Monoclinic Zn4Pb2Se4TeS from first principles

Zn4Pb2Se4TeS was built from Cd2HgSe2Te (Cm; itself made from CdSe by substitution) by replacing 50% of the Te by S in an ordered pattern, then replacing Cd by Zn, then replacing Hg by Pb.

Structure relaxed by r2SCAN in our DFT code. Relaxed separately: the hybrid HSE06 (our DFT code) and PBEsol (our DFT code).

Computing times, on virtual CPUs of a shared AMD EPYC server
Method | k-points | One run
r2SCAN (our DFT code) | 7×7×3 | 2.4 min on 2 CPUs
PBEsol (our DFT code) | 7×7×3 | 2.8 min on 1 CPU
mBJ (VASP) | 7×7×3 | not given
rMS-RPBEl (VASP) | 7×7×3 | not given
r2SCANh (VASP) | 4×4×2 | not given
HSE06 (our DFT code) | 4×4×2 | 2.3 min on 2 CPUs
One run is the wall time to compute the 12-atom cell from scratch, at fixed geometry with those k-points, plus any analysis of its bands, orbitals and charges, which differs between methods. Semilocal runs correct the energies, forces and stresses of HSE06 (our DFT code) for a coarse k-mesh, and a single run's time leaves them out.

An atom moved by 1.4 Å as the cell relaxed, so its bonds may not be those that it was built with. The cell's proportions changed by 35% as it relaxed. Spin-orbit coupling is left out of the properties listed below, though the crystal holds Pb and Te. The formation energy's elemental references include the S8 molecule. The HSE06 k-mesh is coarse, which can put its gap about 0.05 eV off.

data_Zn4Pb2Se4TeS
_symmetry_space_group_name_H-M 'Cm'
_symmetry_Int_Tables_number 8
_cell_length_a 15.19
_cell_length_b 4.025
_cell_length_c 12.196
_cell_angle_alpha 90
_cell_angle_beta 116.06
_cell_angle_gamma 90
loop_
_atom_site_label
_atom_site_fract_x
_atom_site_fract_y
_atom_site_fract_z
Se1 0.7501 0 0.6259
Se2 0.9948 0 0.5692
Se3 0.0835 0 0.2815
Se4 0.6418 0 0.0181
Zn1 0.5875 0 0.6
Zn2 0.9453 0 0.3386
Zn3 0.5572 0 0.1506
Zn4 0.243 0 0.0829
S1 0.3587 0 0.2815
Te1 0.3713 0 0.9764
Pb1 0.2811 0 0.4757
Pb2 0.9373 0 0.848

Band gap (eV): r2SCAN gives 1.59, HSE06 gives 2.00, PBEsol gives 1.07
Formation energy (eV/atom): r2SCAN gives −0.643, HSE06 gives −0.640, PBEsol gives −0.475
Volume per atom (Å³): r2SCAN gives 27.91, HSE06 gives 28.41, PBEsol gives 26.93
Bulk modulus (GPa): PBEsol gives 28

In r2SCAN the gap is indirect; the valence edge is mainly Te p.

At 0 K, r2SCAN finds no imaginary vibration at the zone centre.